Fe3N2 (Pnma)

The starting structure is a calculated one from the Open Quantum Materials Database.

Method
The geometry is from r2SCAN (our DFT code, 500 eV cutoff) under symmetry constraints. Single-point runs followed with the hybrid HSE06 (our DFT code).

Computing times, on virtual CPUs of a shared AMD EPYC server
Method | k-points | One run
r2SCAN (our DFT code) | 5×11×3 | 1.9 min on 2 CPUs
r2SCAN (VASP) | 5×11×3 | not given
MGGAC (VASP) | 5×11×3 | not given
r2SCAN (our DFT code, second run) | 5×11×3 | 72 s on 2 CPUs
HISS (our DFT code) | 3×6×2 | 3.5 min on 4 CPUs
HSE06 (our DFT code) | 5×10×3 | 2.7 min on 16 CPUs
One run is the wall time to compute the 20-atom cell from scratch, at fixed geometry with those k-points, plus any analysis of its bands, orbitals and charges, which differs between methods.

r2SCAN tends to overstate a metal's moments. HSE06 tends to make a metal's bands too wide and its moments too large, so a GGA is often nearer to measurement. The spins were started parallel, and another order may lie lower.

Structure
The crystal is orthorhombic (Pnma). Its primitive cell in fractional coordinates:
a, b, c = 5.798, 2.777, 11.184 Å; α, β, γ = 90°, 90°, 90°
N 0.5829 0.25 0.7939
N 0.4171 0.75 0.2061
N 0.9171 0.75 0.2939
N 0.0829 0.25 0.7061
N 0.7177 0.25 0.0409
N 0.2823 0.75 0.9591
N 0.7823 0.75 0.5409
N 0.2177 0.25 0.4591
Fe 0.531 0.25 0.5949
Fe 0.469 0.75 0.4051
Fe 0.969 0.75 0.0949
Fe 0.031 0.25 0.9051
Fe 0.68 0.25 0.2312
Fe 0.32 0.75 0.7688
Fe 0.82 0.75 0.7312
Fe 0.18 0.25 0.2688
Fe 0.8612 0.25 0.4276
Fe 0.1388 0.75 0.5724
Fe 0.6388 0.75 0.9276
Fe 0.3612 0.25 0.0724

Properties
Property | r2SCAN | HSE06
Formation energy (eV/atom) | 0.120 | n/a
Spin moment per atom (μB) | 1.67 | 1.96
Volume per atom (Å³) | 9.01 | n/a

It has no band gap in r2SCAN, and the states at the Fermi level are mainly Fe d. It has none in HSE06 either. PBEsol in our DFT code disagrees on the spin moment per atom, giving 0.99 μB. PBEsol+DMFT in the program w2dynamics has no result, as it moved more charge than its fixed density allows.

Stability
At 0 K, PBEsol in our DFT code finds no imaginary vibration at the zone centre, though the machine-learned potential SevenNet-l3i5 finds it unstable, with imaginary vibration in a supercell of 80 atoms (down to 84i cm⁻¹). In r2SCAN it is unstable against its elements.